Relaxed structures: HfZr5N6

In HfZr5N6, one Zr atom in 10 (site 2 of 3) was replaced by Sc, Ti or Pb. All runs used one cell of 24 atoms, in which the atoms and the lattice relaxed.

HfZr5N6 (P-1), relaxed in PBEsol:
{"group": "P-1", "cell": {"a": 3.211, "b": 5.568, "c": 8.496, "alpha": 109.04, "beta": 100.73, "gamma": 90.18}, "sites": [["Hf", "1a", 0, 0, 0], ["N", "2i", 0.0824, 0.7533, 0.1647], ["N", "2i", 0.2499, 0.2505, 0.4999], ["N", "2i", 0.4186, 0.7561, 0.8372], ["Zr", "1e", 0.5, 0.5, 0], ["Zr", "2i", 0.1665, 0.5004, 0.333], ["Zr", "2i", 0.333, 0.9999, 0.6659]]}

Sc substituting for Zr (site 2 of 3) in HfZr5N6 (P-1), 1 in 10, relaxed in PBEsol:
24
Lattice="-1.8462 -3.2013 5.2332 1.8534 -3.2134 -5.2381 6.488 1.6004 5.2423" pbc="T T T"
Zr 0.927 -1.607 -2.619
N 1.833 -3.208 -1.294
N 4.637 -1.611 -1.31
Zr 5.555 -3.215 0
Zr 2.792 -1.605 0.005
N 0.91 -4.811 1.276
N 3.721 -3.197 1.324
N 0.907 -1.604 1.277
N 6.497 -1.61 1.304
N 3.717 -0.016 1.328
Zr 1.858 -3.206 2.62
Zr 7.414 -3.213 2.622
Sc 4.638 -1.607 2.62
Zr 1.86 -0.002 2.622
N -0.018 -3.206 3.941
N 5.578 -3.2 3.949
N 2.802 -1.603 3.916
N 5.575 -0.014 3.952
Hf -1.837 -3.199 5.235
Zr 3.706 -3.206 5.236
Zr 0.929 -1.603 5.233
Hf 6.486 -1.608 5.235
N 4.659 -1.604 6.531
Zr 2.788 -1.601 7.852

Ti substituting for Zr (site 2 of 3) in HfZr5N6 (P-1), 1 in 10, relaxed in PBEsol:
24
Lattice="-1.8403 -3.1871 5.2177 1.8487 -3.2041 -5.2251 6.4576 1.5953 5.2246" pbc="T T T"
N 1.832 -3.201 -1.29
Zr 5.533 -3.203 -0.003
Zr 2.788 -1.602 0.016
N 0.908 -4.795 1.266
N 3.722 -3.165 1.339
N 0.898 -1.595 1.27
N 6.442 -1.603 1.311
N 3.717 -0.037 1.34
Zr 1.861 -3.185 2.608
Zr 7.369 -3.193 2.608
Ti 4.61 -1.6 2.602
Zr 1.861 -0.01 2.614
Zr 7.367 -0.016 2.613
N 2.778 -4.791 3.908
N -0.02 -3.19 3.931
N 5.538 -3.17 3.917
N 2.819 -1.599 3.886
N 5.533 -0.032 3.919
Zr 3.69 -3.194 5.218
Zr 0.938 -1.593 5.223
Hf 6.448 -1.6 5.203
Hf 6.456 1.595 5.224
N 4.635 -1.598 6.51
Zr 2.775 -1.592 7.83

Pb substituting for Zr (site 2 of 3) in HfZr5N6 (P-1), 1 in 10, relaxed in PBEsol:
24
Lattice="-1.8763 -3.2475 5.3149 1.8787 -3.2554 -5.3189 6.5539 1.6267 5.312" pbc="T T T"
Zr 3.732 -3.229 -2.651
N 1.838 -3.242 -1.323
Zr 2.726 -4.875 -0.043
Hf 0.004 -3.251 0.023
Zr 5.616 -3.252 -0.011
Zr 2.812 -1.625 -0.034
Hf 0.084 -0.004 0.035
N 3.689 -3.36 1.238
N 6.702 -1.629 1.218
N 0.911 -4.86 1.311
N 0.927 -1.642 1.309
Pb 4.689 -1.625 2.646
Zr -0.912 -4.858 2.658
Zr 1.852 -3.272 2.664
Zr -0.923 -1.645 2.656
N 2.821 -4.876 3.983
N -0.018 -3.259 3.983
N 5.696 -3.354 4.102
N 2.692 -1.622 4.069
N 5.699 0.1 4.105
Zr 3.741 -3.25 5.307
N 1.816 -3.139 6.558
N 4.696 -1.623 6.618
Zr 2.803 -1.621 7.966
